Relaxed structures: CsBiF6

The outermost plane of F on both faces of a (11-20) film of CsBiF6 was replaced by H, Cl or Br. The film has 16 atoms in its cell. They relaxed, at the in-plane lattice that an earlier step gave it.

A (11-20) film of CsBiF6, about 8 Å thick, relaxed in PBEsol (GPAW):
16
Lattice="5.3757 0.0003 0 -1.2287 7.0486 0 0 0 20.1465" pbc="T T F"
F 3.76 2.658 6.435
F 0.905 4.131 6.789
F 3.917 5.351 7.617
Bi 4.75 3.537 7.934
Cs 1.48 7.045 8.194
F 0.215 1.732 8.303
F 3.233 3.008 9.163
F 0.349 4.334 9.519
F 3.184 6.239 10.627
F 1.528 0.516 10.983
F 4.546 1.793 11.844
Cs 2.052 3.528 11.952
Bi -1.217 7.036 12.213
F -0.384 5.222 12.529
F 2.628 6.442 13.358
F 1.001 0.867 13.711

A (11-20) film of CsBiF6, about 8 Å thick, relaxed in WC (SIESTA):
16
Lattice="5.3757 0.0003 0 -1.2287 7.0486 0 0 0 20.1465" pbc="T T F"
F 3.85 2.569 6.515
F 1.039 4.06 6.986
F 3.996 5.397 7.573
Bi 4.757 3.543 8.066
Cs 2.713 0.007 8.175
F 0.166 1.703 8.584
F 3.095 3.082 9.197
F 0.277 4.434 9.698
F 3.255 6.14 10.448
F 1.667 0.443 10.95
F 4.595 1.822 11.563
Cs 2.049 3.517 11.972
Bi -1.224 7.03 12.081
F -0.464 5.177 12.574
F 2.493 6.514 13.161
F 0.911 0.956 13.632

A (11-20) film of CsBiF6, about 8 Å thick, with H for the outermost F, relaxed in PBEsol (GPAW):
16
Lattice="5.3757 0.0003 0 -1.2287 7.0486 0 0 0 20.273" pbc="T T F"
H 3.694 3.443 6.214
F 0.929 4.514 6.642
F 0.197 1.837 7.569
Bi 4.715 3.699 7.641
F 3.991 5.6 7.949
Cs 1.327 7.044 8.589
F 3.322 2.906 8.938
F 0.429 4.063 9.294
F 3.103 6.511 10.979
F 1.439 0.619 11.335
Cs 2.206 3.529 11.684
F -0.458 4.973 12.324
Bi -1.182 6.875 12.632
F 4.565 1.688 12.704
F 2.603 6.059 13.631
H 1.067 0.082 14.059

A (11-20) film of CsBiF6, about 8 Å thick, with H for the outermost F, relaxed in WC (SIESTA):
16
Lattice="5.3757 0.0003 0 -1.2287 7.0486 0 0 0 20.273" pbc="T T F"
H 3.599 3.5 6.224
F 0.938 4.513 6.667
F 0.149 1.784 7.515
Bi 4.677 3.68 7.656
F 3.971 5.622 8.002
Cs 1.262 7 8.608
F 3.252 2.844 8.948
F 0.41 4.025 9.36
F 3.122 6.548 10.913
F 1.509 0.681 11.325
Cs 2.27 3.573 11.665
F -0.438 4.951 12.271
Bi -1.144 6.893 12.617
F 4.612 1.741 12.758
F 2.595 6.061 13.606
H 1.162 0.025 14.049

A (11-20) film of CsBiF6, about 8 Å thick, with Cl for the outermost F, relaxed in PBEsol (GPAW):
16
Lattice="5.3757 0.0003 0 -1.2287 7.0486 0 0 0 20.273" pbc="T T F"
Cl 3.711 2.793 5.82
F 1.002 4.346 6.865
F 3.956 5.472 7.718
Bi -0.612 3.61 7.825
F 0.239 1.788 8.138
Cs 1.444 7.033 8.443
F 3.224 2.987 9.006
F 0.291 4.253 9.518
F 3.242 6.32 10.755
F 1.537 0.537 11.267
Cs 2.089 3.54 11.829
F 4.523 1.737 12.135
Bi 4.144 6.963 12.448
F -0.424 5.101 12.555
F 2.531 6.228 13.408
Cl 1.051 0.731 14.453

A (11-20) film of CsBiF6, about 8 Å thick, with Cl for the outermost F, relaxed in WC (SIESTA):
16
Lattice="5.3757 0.0003 0 -1.2287 7.0486 0 0 0 20.273" pbc="T T F"
Cl 3.794 2.709 5.86
F 1.106 4.287 6.997
F 4.014 5.541 7.654
Bi -0.608 3.629 7.926
F 0.181 1.766 8.392
Cs 1.456 7.044 8.436
F 3.112 3.063 9.045
F 0.234 4.371 9.659
F 3.298 6.203 10.614
F 1.65 0.462 11.228
Cs 2.076 3.529 11.837
F 4.58 1.759 11.881
Bi 4.141 6.945 12.347
F -0.482 5.033 12.619
F 2.426 6.286 13.276
Cl 0.968 0.816 14.413

A (11-20) film of CsBiF6, about 8 Å thick, with Br for the outermost F, relaxed in PBEsol (GPAW):
16
Lattice="5.3757 0.0003 0 -1.2287 7.0486 0 0 0 20.273" pbc="T T F"
Br 3.689 2.779 5.621
F 1.017 4.386 6.856
F 3.954 5.495 7.701
Bi -0.612 3.627 7.785
F 0.247 1.806 8.109
Cs 1.437 7.033 8.493
F 3.214 2.992 8.957
F 0.27 4.254 9.493
F 3.263 6.319 10.78
F 1.547 0.533 11.316
Cs 2.095 3.54 11.779
F 4.514 1.719 12.164
Bi 4.145 6.946 12.488
F -0.421 5.078 12.571
F 2.515 6.187 13.417
Br 1.072 0.746 14.652

A (11-20) film of CsBiF6, about 8 Å thick, with Br for the outermost F, relaxed in WC (SIESTA):
16
Lattice="5.3757 0.0003 0 -1.2287 7.0486 0 0 0 20.273" pbc="T T F"
Br 3.725 2.758 5.618
F 1.096 4.342 6.957
F 3.997 5.567 7.666
Bi -0.626 3.638 7.852
F 0.169 1.759 8.257
Cs 1.43 7.032 8.495
F 3.101 3.036 8.976
F 0.213 4.314 9.613
F 3.32 6.259 10.66
F 1.66 0.489 11.297
Cs 2.103 3.541 11.778
F 4.592 1.766 12.015
Bi 4.159 6.935 12.421
F -0.464 5.007 12.607
F 2.436 6.231 13.316
Br 1.037 0.767 14.655
